Relaxed structures: MnS

In MnS, every Mn atom was replaced by Fe, Ni or Cd. Each began in the structure of MnS, and the atoms and the lattice relaxed within its symmetry.

MnS (Fm-3m), spin-polarized, not the ground state, relaxed in PBEsol (VASP):
{"group": "Fm-3m", "cell": {"a": 4.963}, "sites": [["Mn", "4a", 0, 0, 0], ["S", "4b", 0, 0, 0.5]]}

MnS (Fm-3m), spin-polarized, not the ground state, relaxed in PBE+D2 (Quantum ESPRESSO):
{"group": "Fm-3m", "cell": {"a": 4.998}, "sites": [["Mn", "4a", 0, 0, 0], ["S", "4b", 0, 0, 0.5]]}

MnS (Fm-3m), spin-polarized, not the ground state, relaxed in PBE (CP2K):
{"group": "Fm-3m", "cell": {"a": 5.191}, "sites": [["Mn", "4a", 0, 0, 0], ["S", "4b", 0, 0, 0.5]]}

FeS (Fm-3m), spin-polarized, not the ground state, unstable to distortion according to a learned potential, relaxed in PBEsol (VASP):
{"group": "Fm-3m", "cell": {"a": 4.735}, "sites": [["Fe", "4a", 0, 0, 0], ["S", "4b", 0, 0, 0.5]]}

FeS (Fm-3m), spin-polarized, not the ground state, unstable to distortion according to a learned potential, relaxed in PBE+D2 (Quantum ESPRESSO):
{"group": "Fm-3m", "cell": {"a": 4.816}, "sites": [["Fe", "4a", 0, 0, 0], ["S", "4b", 0, 0, 0.5]]}

FeS (Fm-3m), spin-polarized, not the ground state, unstable to distortion according to a learned potential, relaxed in PBE (CP2K) (doubtful):
{"group": "Fm-3m", "cell": {"a": 4.921}, "sites": [["Fe", "4a", 0, 0, 0], ["S", "4b", 0, 0, 0.5]]}

NiS (Fm-3m), relaxed in PBE+D2 (Quantum ESPRESSO):
{"group": "Fm-3m", "cell": {"a": 4.689}, "sites": [["Ni", "4a", 0, 0, 0], ["S", "4b", 0, 0, 0.5]]}

CdS (Fm-3m), relaxed in PBE+D2 (Quantum ESPRESSO):
{"group": "Fm-3m", "cell": {"a": 5.384}, "sites": [["Cd", "4a", 0, 0, 0], ["S", "4b", 0, 0, 0.5]]}

CdS (Fm-3m), held on the lattice of MnS, relaxed in PBEsol (VASP):
{"group": "Fm-3m", "cell": {"a": 4.963}, "sites": [["Cd", "4a", 0, 0, 0], ["S", "4b", 0, 0, 0.5]]}

CdS (Fm-3m), held on the lattice of MnS, relaxed in PBE+D2 (Quantum ESPRESSO):
{"group": "Fm-3m", "cell": {"a": 4.998}, "sites": [["Cd", "4a", 0, 0, 0], ["S", "4b", 0, 0, 0.5]]}

CdS (Fm-3m), held on the lattice of MnS, relaxed in PBE (CP2K):
{"group": "Fm-3m", "cell": {"a": 5.191}, "sites": [["Cd", "4a", 0, 0, 0], ["S", "4b", 0, 0, 0.5]]}
